Relaxed structures: NbN

One point defect at a time was put into strained NbN: Nb vacancy; N interstitial; O interstitial. The perfect cell has 36 atoms. Its lattice was held, and the atoms relaxed.

A neutral Nb vacancy in NbN (P-6m2), under -0.5% of biaxial strain in the (0001) plane, 36-atom cell, relaxed in PBE:
{"group": "R3m", "cell": {"a": 8.835, "c": 17.328}, "sites": [["N", "9b", 0.0962, 0.5481, 0.4422], ["N", "9b", 0.0971, 0.5485, 0.6134], ["N", "9b", 0.11, 0.555, 0.9425], ["N", "9b", 0.11, 0.555, 0.7776], ["N", "9b", 0.1109, 0.5555, 0.1123], ["N", "9b", 0.111, 0.2221, 0.6119], ["Nb", "3a", 0, 0, 0.0194], ["Nb", "3a", 0, 0, 0.1926], ["Nb", "3a", 0, 0, 0.3611], ["Nb", "3a", 0, 0, 0.5297], ["Nb", "3a", 0, 0, 0.7036], ["Nb", "18c", 0.0014, 0.3334, 0.0278], ["Nb", "18c", 0.0018, 0.3381, 0.5277]]}

A neutral N interstitial in NbN (P-6m2), under -0.5% of biaxial strain in the (0001) plane, 36-atom cell, relaxed in PBE:
{"group": "R3m", "cell": {"a": 8.835, "c": 17.328}, "sites": [["N", "3a", 0, 0, 0.0614], ["N", "3a", 0, 0, 0.2224], ["N", "3a", 0, 0, 0.3871], ["N", "3a", 0, 0, 0.5533], ["N", "3a", 0, 0, 0.7152], ["N", "3a", 0, 0, 0.8508], ["N", "3a", 0, 0, 0.9253], ["N", "18c", 0.0025, 0.3355, 0.0546], ["N", "18c", 0.0037, 0.335, 0.5546], ["Nb", "9b", 0.2179, 0.4358, 0.4656], ["Nb", "9b", 0.218, 0.436, 0.644], ["Nb", "9b", 0.2219, 0.4437, 0.3025], ["Nb", "9b", 0.2221, 0.4442, 0.9713], ["Nb", "9b", 0.2221, 0.4442, 0.8065], ["Nb", "9b", 0.2222, 0.4444, 0.1378]]}

A neutral O interstitial in NbN (P-6m2), under -0.5% of biaxial strain in the (0001) plane, 36-atom cell, relaxed in PBE:
{"group": "R3m", "cell": {"a": 8.835, "c": 17.328}, "sites": [["N", "9b", 0.2155, 0.4309, 0.3307], ["N", "9b", 0.2155, 0.431, 0.5056], ["N", "9b", 0.2191, 0.1096, 0.0003], ["N", "9b", 0.2196, 0.1098, 0.168], ["N", "9b", 0.2211, 0.1105, 0.3343], ["N", "9b", 0.2212, 0.1106, 0.5011], ["Nb", "9b", 0.0913, 0.5457, 0.4178], ["Nb", "9b", 0.1104, 0.2208, 0.2508], ["Nb", "9b", 0.1104, 0.2208, 0.5854], ["Nb", "9b", 0.1106, 0.5553, 0.7508], ["Nb", "9b", 0.1107, 0.2213, 0.418], ["Nb", "9b", 0.111, 0.222, 0.9171], ["O", "3a", 0, 0, 0.7518]]}
